Relaxed structures: Ru2Al3

In Ru2Al3, one Al atom in 15 (next to 6 Al and 8 Ru) was replaced by Li, Mn or Pt. All runs used one cell of 25 atoms, in which the atoms and the lattice relaxed.

Li substituting for Al (next to 6 Al and 8 Ru) in Ru2Al3 (I4/mmm), 1 in 15, relaxed in r2SCAN:
{"group": "I4/m", "cell": {"a": 6.903, "c": 14.175}, "sites": [["Al", "4e", 0, 0, 0.1903], ["Al", "8h", 0.1043, 0.3013, 0.5], ["Al", "16i", 0.0987, 0.299, 0.3054], ["Li", "2a", 0, 0, 0], ["Ru", "4e", 0, 0, 0.3942], ["Ru", "16i", 0.1013, 0.3022, 0.1071]]}

Li substituting for Al (next to 6 Al and 8 Ru) in Ru2Al3 (I4/mmm), 1 in 15, relaxed in PBEsol:
{"group": "I4/m", "cell": {"a": 6.892, "c": 14.154}, "sites": [["Al", "4e", 0, 0, 0.1894], ["Al", "8h", 0.105, 0.3016, 0.5], ["Al", "16i", 0.0988, 0.2987, 0.3055], ["Li", "2a", 0, 0, 0], ["Ru", "4e", 0, 0, 0.3947], ["Ru", "16i", 0.1013, 0.3025, 0.1068]]}

Li substituting for Al (next to 6 Al and 8 Ru) in Ru2Al3 (I4/mmm), 1 in 15, relaxed in HSE06:
{"group": "I4/m", "cell": {"a": 6.878, "c": 14.166}, "sites": [["Al", "4e", 0, 0, 0.1884], ["Al", "8h", 0.1054, 0.3015, 0.5], ["Al", "16i", 0.0987, 0.2986, 0.3061], ["Li", "2a", 0, 0, 0], ["Ru", "4e", 0, 0, 0.3942], ["Ru", "16i", 0.1015, 0.3029, 0.1074]]}

Mn substituting for Al (next to 6 Al and 8 Ru) in Ru2Al3 (I4/mmm), 1 in 15, spin-polarized, relaxed in r2SCAN:
{"group": "I4/m", "cell": {"a": 6.878, "c": 14.295}, "sites": [["Al", "4e", 0, 0, 0.1936], ["Al", "8h", 0.1009, 0.3002, 0.5], ["Al", "16i", 0.1008, 0.3004, 0.306], ["Mn", "2a", 0, 0, 0], ["Ru", "4e", 0, 0, 0.3934], ["Ru", "16i", 0.0998, 0.2996, 0.1055]]}

Mn substituting for Al (next to 6 Al and 8 Ru) in Ru2Al3 (I4/mmm), 1 in 15, spin-polarized, relaxed in PBEsol:
{"group": "I4/m", "cell": {"a": 6.859, "c": 14.263}, "sites": [["Al", "4e", 0, 0, 0.193], ["Al", "8h", 0.1013, 0.3006, 0.5], ["Al", "16i", 0.1008, 0.3006, 0.3062], ["Mn", "2a", 0, 0, 0], ["Ru", "4e", 0, 0, 0.3936], ["Ru", "16i", 0.0995, 0.2987, 0.1048]]}

Mn substituting for Al (next to 6 Al and 8 Ru) in Ru2Al3 (I4/mmm), 1 in 15, spin-polarized, relaxed in HSE06:
{"group": "I4/m", "cell": {"a": 6.865, "c": 14.288}, "sites": [["Al", "4e", 0, 0, 0.1927], ["Al", "8h", 0.1014, 0.3, 0.5], ["Al", "16i", 0.1006, 0.3002, 0.3066], ["Mn", "2a", 0, 0, 0], ["Ru", "4e", 0, 0, 0.3931], ["Ru", "16i", 0.1004, 0.3011, 0.1064]]}

Pt substituting for Al (next to 6 Al and 8 Ru) in Ru2Al3 (I4/mmm), 1 in 15, relaxed in r2SCAN:
{"group": "I4/m", "cell": {"a": 6.907, "c": 14.29}, "sites": [["Al", "4e", 0, 0, 0.1923], ["Al", "8h", 0.0997, 0.2988, 0.5], ["Al", "16i", 0.1008, 0.2998, 0.3051], ["Pt", "2a", 0, 0, 0], ["Ru", "4e", 0, 0, 0.3924], ["Ru", "16i", 0.1001, 0.3013, 0.1066]]}

Pt substituting for Al (next to 6 Al and 8 Ru) in Ru2Al3 (I4/mmm), 1 in 15, relaxed in PBEsol:
{"group": "I4/m", "cell": {"a": 6.895, "c": 14.268}, "sites": [["Al", "4e", 0, 0, 0.1918], ["Al", "8h", 0.1003, 0.299, 0.5], ["Al", "16i", 0.1008, 0.2996, 0.3052], ["Pt", "2a", 0, 0, 0], ["Ru", "4e", 0, 0, 0.3927], ["Ru", "16i", 0.1, 0.3013, 0.1063]]}

Pt substituting for Al (next to 6 Al and 8 Ru) in Ru2Al3 (I4/mmm), 1 in 15, relaxed in HSE06:
{"group": "I4/m", "cell": {"a": 6.877, "c": 14.281}, "sites": [["Al", "4e", 0, 0, 0.1913], ["Al", "8h", 0.1002, 0.2997, 0.5], ["Al", "16i", 0.1008, 0.3003, 0.3059], ["Pt", "2a", 0, 0, 0], ["Ru", "4e", 0, 0, 0.392], ["Ru", "16i", 0.1003, 0.301, 0.1067]]}
